Relaxed structures: NbReS2Se2

In NbReS2Se2, every Nb atom was replaced by Ti, V, Ta or W. Each began in the structure of NbReS2Se2, and the atoms and the lattice relaxed within its symmetry.

NbReS2Se2 (P-6m2), unstable to distortion according to a learned potential, relaxed in rev-vdW-DF2 (VASP):
{"group": "P-6m2", "cell": {"a": 3.348, "c": 12.261}, "sites": [["Nb", "1b", 0, 0, 0.5], ["Re", "1c", "1/3", "2/3", 0], ["S", "2g", 0, 0, 0.1182], ["Se", "2h", "1/3", "2/3", 0.3599]]}

TiReS2Se2 (P-6m2), unstable to distortion according to a learned potential, relaxed in rev-vdW-DF2 (VASP):
{"group": "P-6m2", "cell": {"a": 3.353, "c": 12.217}, "sites": [["Re", "1c", "1/3", "2/3", 0], ["S", "2g", 0, 0, 0.1184], ["Se", "2h", "1/3", "2/3", 0.3652], ["Ti", "1b", 0, 0, 0.5]]}

TiReS2Se2 (P-6m2), unstable to distortion according to a learned potential, relaxed in LDA (GPAW):
{"group": "P-6m2", "cell": {"a": 3.289, "c": 11.868}, "sites": [["Re", "1c", "1/3", "2/3", 0], ["S", "2g", 0, 0, 0.1207], ["Se", "2h", "1/3", "2/3", 0.3627], ["Ti", "1b", 0, 0, 0.5]]}

VReS2Se2 (P-6m2), spin-polarized, unstable to distortion according to a learned potential, relaxed in rev-vdW-DF2 (VASP):
{"group": "P-6m2", "cell": {"a": 3.286, "c": 12.141}, "sites": [["Re", "1c", "1/3", "2/3", 0], ["S", "2g", 0, 0, 0.1213], ["Se", "2h", "1/3", "2/3", 0.3684], ["V", "1b", 0, 0, 0.5]]}

VReS2Se2 (P-6m2), spin-polarized, unstable to distortion according to a learned potential, relaxed in LDA (GPAW) (doubtful):
{"group": "P-6m2", "cell": {"a": 3.207, "c": 11.77}, "sites": [["Re", "1c", "1/3", "2/3", 0], ["S", "2g", 0, 0, 0.1257], ["Se", "2h", "1/3", "2/3", 0.3661], ["V", "1b", 0, 0, 0.5]]}

TaReS2Se2 (P-6m2), unstable to distortion according to a learned potential, relaxed in rev-vdW-DF2 (VASP):
{"group": "P-6m2", "cell": {"a": 3.353, "c": 12.281}, "sites": [["Re", "1c", "1/3", "2/3", 0], ["S", "2g", 0, 0, 0.1177], ["Se", "2h", "1/3", "2/3", 0.3605], ["Ta", "1b", 0, 0, 0.5]]}

TaReS2Se2 (P-6m2), unstable to distortion according to a learned potential, relaxed in LDA (GPAW):
{"group": "P-6m2", "cell": {"a": 3.295, "c": 11.965}, "sites": [["Re", "1c", "1/3", "2/3", 0], ["S", "2g", 0, 0, 0.1194], ["Se", "2h", "1/3", "2/3", 0.3584], ["Ta", "1b", 0, 0, 0.5]]}

WReS2Se2 (P-6m2), unstable to distortion according to a learned potential, relaxed in rev-vdW-DF2 (VASP):
{"group": "P-6m2", "cell": {"a": 3.293, "c": 12.443}, "sites": [["Re", "1c", "1/3", "2/3", 0], ["S", "2g", 0, 0, 0.1175], ["Se", "2h", "1/3", "2/3", 0.3641], ["W", "1b", 0, 0, 0.5]]}

TiReS2Se2 (P-6m2), held on the lattice of NbReS2Se2, relaxed in rev-vdW-DF2 (VASP):
{"group": "P-6m2", "cell": {"a": 3.348, "c": 12.263}, "sites": [["Re", "1c", "1/3", "2/3", 0], ["S", "2g", 0, 0, 0.1181], ["Se", "2h", "1/3", "2/3", 0.3655], ["Ti", "1b", 0, 0, 0.5]]}

TiReS2Se2 (P-6m2), held on the lattice of NbReS2Se2, relaxed in LDA (GPAW):
{"group": "P-6m2", "cell": {"a": 3.288, "c": 11.941}, "sites": [["Re", "1c", "1/3", "2/3", 0], ["S", "2g", 0, 0, 0.12], ["Se", "2h", "1/3", "2/3", 0.3634], ["Ti", "1b", 0, 0, 0.5]]}
